Relaxed structures: KRh2P2

Films of KRh2P2 with (100) faces were cut to different thicknesses. Each has the bulk's composition, and bare surfaces. The in-plane lattice was held at the bulk's, and all atoms relaxed.

KRh2P2 (I4/mmm), relaxed in r2SCAN (our DFT code):
{"group": "I4/mmm", "cell": {"a": 3.9, "c": 13.133}, "sites": [["K", "2a", 0, 0, 0], ["P", "4e", 0, 0, 0.3466], ["Rh", "4d", 0, 0.5, 0.25]]}

KRh2P2 (I4/mmm), relaxed in r2SCAN+D3(BJ)-ATM (our DFT code):
{"group": "I4/mmm", "cell": {"a": 3.889, "c": 12.941}, "sites": [["K", "2a", 0, 0, 0], ["P", "4e", 0, 0, 0.3482], ["Rh", "4d", 0, 0.5, 0.25]]}

KRh2P2 (I4/mmm), relaxed in WC (SIESTA):
{"group": "I4/mmm", "cell": {"a": 3.901, "c": 12.775}, "sites": [["K", "2a", 0, 0, 0], ["P", "4e", 0, 0, 0.3509], ["Rh", "4d", 0, 0.5, 0.25]]}

The (100) surface of KRh2P2 (I4/mmm), 3.9 Å film, relaxed in r2SCAN (our DFT code):
10
Lattice="13.1325 0 0 0 3.9002 0 0 0 14.9401" pbc="T T F"
P 2.633 1.95 6.115
P 10.5 1.95 6.115
Rh 3.555 0 6.589
Rh 9.577 0 6.589
K 0 0 7.324
K 6.566 1.95 7.616
Rh 3.011 1.95 8.351
Rh 10.121 1.95 8.351
P 3.934 0 8.826
P 9.199 0 8.826

The (100) surface of KRh2P2 (I4/mmm), 3.9 Å film, relaxed in PBEsol (our DFT code):
10
Lattice="12.8839 0 0 0 3.8803 0 0 0 14.9401" pbc="T T F"
P 2.586 1.94 6.101
P 10.298 1.94 6.101
Rh 3.505 0 6.598
Rh 9.379 0 6.598
K 0 0 7.395
K 6.442 1.94 7.545
Rh 2.937 1.94 8.342
Rh 9.947 1.94 8.342
P 3.856 0 8.839
P 9.028 0 8.839

The (100) surface of KRh2P2 (I4/mmm), 3.9 Å film, relaxed in r2SCAN+D3(BJ)-ATM (our DFT code):
10
Lattice="12.9398 0 0 0 3.8889 0 0 0 14.9401" pbc="T T F"
P 2.605 1.944 6.102
P 10.335 1.944 6.102
Rh 3.524 0 6.594
Rh 9.416 0 6.594
K 0 0 7.352
K 6.47 1.944 7.588
Rh 2.946 1.944 8.347
Rh 9.994 1.944 8.347
P 3.865 0 8.838
P 9.075 0 8.838

The (100) surface of KRh2P2 (I4/mmm), 3.9 Å film, relaxed in WC (SIESTA):
10
Lattice="12.7753 0 0 0 3.9012 0 0 0 14.9401" pbc="T T F"
P 2.578 1.951 6.059
P 10.197 1.951 6.059
Rh 3.517 0 6.605
Rh 9.259 0 6.605
K 0 0 7.366
K 6.388 1.951 7.575
Rh 2.871 1.951 8.335
Rh 9.904 1.951 8.335
P 3.809 0 8.881
P 8.966 0 8.881

The (100) surface of KRh2P2 (I4/mmm), 5.8 Å film, relaxed in r2SCAN (our DFT code):
15
Lattice="13.1325 0 0 0 3.9002 0 0 0 16.8803" pbc="T T F"
P 2.266 1.95 6.389
K 6.566 1.95 6.409
P 10.867 1.95 6.389
Rh 3.334 0 6.561
Rh 9.798 0 6.561
K 0 0 8.44
P 4.622 0 8.44
P 8.51 0 8.44
Rh 3.382 1.95 8.44
Rh 9.751 1.95 8.44
Rh 3.334 0 10.319
Rh 9.798 0 10.319
P 2.266 1.95 10.491
K 6.566 1.95 10.471
P 10.867 1.95 10.491

The (100) surface of KRh2P2 (I4/mmm), 5.8 Å film, relaxed in PBEsol (our DFT code):
15
Lattice="12.8839 0 0 0 3.8803 0 0 0 16.8803" pbc="T T F"
P 2.2 1.94 6.395
K 6.442 1.94 6.373
P 10.683 1.94 6.395
Rh 3.279 0 6.568
Rh 9.605 0 6.568
K 0 0 8.44
P 4.566 0 8.44
P 8.317 0 8.44
Rh 3.324 1.94 8.44
Rh 9.56 1.94 8.44
Rh 3.279 0 10.312
Rh 9.605 0 10.312
P 2.2 1.94 10.485
K 6.442 1.94 10.507
P 10.683 1.94 10.485

The (100) surface of KRh2P2 (I4/mmm), 5.8 Å film, relaxed in r2SCAN+D3(BJ)-ATM (our DFT code):
15
Lattice="12.9398 0 0 0 3.8889 0 0 0 16.8803" pbc="T T F"
P 2.193 1.944 6.389
K 6.47 1.944 6.398
P 10.747 1.944 6.389
Rh 3.27 0 6.56
Rh 9.67 0 6.56
K 0 0 8.44
P 4.555 0 8.44
P 8.385 0 8.44
Rh 3.315 1.944 8.44
Rh 9.625 1.944 8.44
Rh 3.27 0 10.321
Rh 9.67 0 10.321
P 2.193 1.944 10.491
K 6.47 1.944 10.482
P 10.747 1.944 10.491

The (100) surface of KRh2P2 (I4/mmm), 5.8 Å film, relaxed in WC (SIESTA):
15
Lattice="12.7753 0 0 0 3.9012 0 0 0 16.8803" pbc="T T F"
K 6.388 1.951 6.341
P 2.166 1.951 6.38
P 10.609 1.951 6.38
Rh 3.273 0 6.558
Rh 9.502 0 6.558
K 0 0 8.44
P 4.576 0 8.44
P 8.199 0 8.44
Rh 3.311 1.951 8.44
Rh 9.464 1.951 8.44
Rh 3.273 0 10.322
Rh 9.502 0 10.322
P 2.166 1.951 10.5
K 6.388 1.951 10.539
P 10.609 1.951 10.5

The (100) surface of KRh2P2 (I4/mmm), 7.8 Å film, relaxed in r2SCAN (our DFT code):
20
Lattice="13.1325 0 0 0 3.9002 0 0 0 18.8204" pbc="T T F"
P 2.508 1.95 6.257
P 10.624 1.95 6.257
K 6.566 1.95 6.443
Rh 3.53 0 6.577
Rh 9.602 0 6.577
K 0 0 7.786
Rh 3.387 1.95 8.45
Rh 9.746 1.95 8.45
P 4.629 0 8.577
P 8.504 0 8.577
P 1.937 1.95 10.244
P 11.195 1.95 10.244
Rh 3.179 0 10.371
Rh 9.953 0 10.371
K 6.566 1.95 11.035
Rh 3.036 1.95 12.244
Rh 10.096 1.95 12.244
K 0 0 12.378
P 4.058 0 12.563
P 9.074 0 12.563

The (100) surface of KRh2P2 (I4/mmm), 7.8 Å film, relaxed in PBEsol (our DFT code):
20
Lattice="12.8839 0 0 0 3.8803 0 0 0 18.8204" pbc="T T F"
P 2.453 1.94 6.272
P 10.431 1.94 6.272
K 6.442 1.94 6.382
Rh 3.481 0 6.59
Rh 9.403 0 6.59
K 0 0 7.824
Rh 3.328 1.94 8.457
Rh 9.556 1.94 8.457
P 4.579 0 8.587
P 8.305 0 8.587
P 1.863 1.94 10.234
P 11.021 1.94 10.234
Rh 3.114 0 10.364
Rh 9.77 0 10.364
K 6.442 1.94 10.997
Rh 2.961 1.94 12.23
Rh 9.922 1.94 12.23
K 0 0 12.439
P 3.989 0 12.548
P 8.895 0 12.548

The (100) surface of KRh2P2 (I4/mmm), 7.8 Å film, relaxed in r2SCAN+D3(BJ)-ATM (our DFT code):
20
Lattice="12.9398 0 0 0 3.8889 0 0 0 18.8204" pbc="T T F"
P 2.44 1.944 6.267
P 10.5 1.944 6.267
K 6.47 1.944 6.413
Rh 3.472 0 6.577
Rh 9.468 0 6.577
K 0 0 7.85
Rh 3.335 1.944 8.451
Rh 9.605 1.944 8.451
P 4.581 0 8.573
P 8.359 0 8.573
P 1.889 1.944 10.248
P 11.05 1.944 10.248
Rh 3.135 0 10.369
Rh 9.805 0 10.369
K 6.47 1.944 10.971
Rh 2.998 1.944 12.244
Rh 9.942 1.944 12.244
K 0 0 12.408
P 4.03 0 12.553
P 8.909 0 12.553

The (100) surface of KRh2P2 (I4/mmm), 7.8 Å film, relaxed in WC (SIESTA):
20
Lattice="12.7753 0 0 0 3.9012 0 0 0 18.8204" pbc="T T F"
P 2.431 1.951 6.252
K 6.388 1.951 6.335
P 10.344 1.951 6.252
Rh 3.483 0 6.583
Rh 9.292 0 6.583
K 0 0 7.838
Rh 3.313 1.951 8.456
Rh 9.462 1.951 8.456
P 4.584 0 8.599
P 8.191 0 8.599
P 1.803 1.951 10.221
P 10.972 1.951 10.221
Rh 3.075 0 10.365
Rh 9.701 0 10.365
K 6.388 1.951 10.982
Rh 2.904 1.951 12.238
Rh 9.871 1.951 12.238
K 0 0 12.486
P 3.957 0 12.569
P 8.819 0 12.569
